Relaxed structures: FeCo2Ni2

In FeCo2Ni2, a fraction x of the Ni atoms was replaced by Pd. Every composition used one cell of 10 atoms with 4 of these sites, and the atoms and the lattice relaxed.

FeCo2Ni2 (P-1), spin-polarized, relaxed in PBEsol (VASP):
{"group": "P-1", "cell": {"a": 2.455, "b": 4.248, "c": 5.525, "alpha": 75.22, "beta": 77.19, "gamma": 73.22}, "sites": [["Co", "2i", 0.1989, 0.9025, 0.6996], ["Fe", "1g", 0, 0.5, 0.5], ["Ni", "2i", 0.4003, 0.299, 0.9005]]}

FeCo2Pd2 (P-1), spin-polarized, relaxed in PBEsol (VASP):
{"group": "P-1", "cell": {"a": 2.632, "b": 4.48, "c": 5.759, "alpha": 96.08, "beta": 103.2, "gamma": 107.03}, "sites": [["Co", "2i", 0.1122, 0.9006, 0.3233], ["Fe", "1h", 0.5, 0.5, 0.5], ["Pd", "2i", 0.2969, 0.7047, 0.8894]]}
